Crystal record: CuMoO4 (Cmcm)

The starting structure is a calculated one from the Open Quantum Materials Database.

Method
Structure relaxed by r2SCAN in our DFT code. Also run on that structure: the hybrid HSE06 (our DFT code). Relaxed separately: PBEsol (our DFT code).

Computing times, on virtual CPUs of a shared AMD EPYC server
Method | k-points | One run
r2SCAN (our DFT code) | 6×6×5 | 74 s on 2 CPUs
r2SCAN (VASP) | 6×6×5 | not given
PBEsol (our DFT code) | 6×6×5 | 66 s on 1 CPU
MGGAC (VASP) | 6×6×5 | not given
r2SCAN+rVV10 (our DFT code) | 6×6×5 | 59 s on 1 CPU
HSE06 (our DFT code) | 3×3×3 | 85 s on 2 CPUs
HSE03 (VASP) | 3×3×3 | not given
One run is the wall time to compute the 12-atom cell from scratch, at fixed geometry with those k-points, plus any analysis of its bands, orbitals and charges, which differs between methods. Semilocal runs correct the energies, forces and stresses of HSE06 (our DFT code) and HSE03 (VASP) for a coarse k-mesh, and a single run's time leaves them out.

The HSE06 k-mesh is coarse, which can put its gap about 0.1 eV off. Bulk CuMoO4 was computed with parallel spins. At its relaxed geometry under PBEsol, the lower of two antiparallel starts ends within 15 meV per magnetic atom, so the true order is left open.

Properties
Band gap (eV): r2SCAN gives 0.86, HSE06 gives 3.42, PBEsol gives 0.17
Formation energy (eV/atom): r2SCAN gives −1.605, PBEsol gives −1.435
Spin moment per atom (μB): r2SCAN gives 0.17, HSE06 gives 0.17, PBEsol gives 0.17
Volume per atom (Å³): r2SCAN gives 12.76, PBEsol gives 12.67
Bulk modulus (GPa): PBEsol gives 69
Harmonic-mean electron mass (m_e): HSE06 gives 3.250

In r2SCAN the valence edge is mainly Cu d and O p; the conduction edge is mainly Cu d. PBEsol+DMFT in the program w2dynamics has no result, as its Monte Carlo chains kept copper's hole in too low an orbital.

Experiment
A sample of this composition has been made, with a cell that fits P-1 (Tali et al., 1991).

Stability
At 0 K, PBEsol finds no imaginary vibration at the zone centre.

Structure
data_CuMoO4
_symmetry_space_group_name_H-M 'Cmcm'
_symmetry_Int_Tables_number 63
_cell_length_a 5.631
_cell_length_b 9.242
_cell_length_c 5.885
_cell_angle_alpha 90
_cell_angle_beta 90
_cell_angle_gamma 90
loop_
_atom_site_label
_atom_site_fract_x
_atom_site_fract_y
_atom_site_fract_z
O1 0 0.7472 0.0154
O2 0.2329 0.0209 0.25
Cu1 0 0 0
Mo1 0 0.6379 0.25

Cu has 6 O at 1.98 to 2.34 Å; Mo has 4 O at 1.71 to 1.85 Å.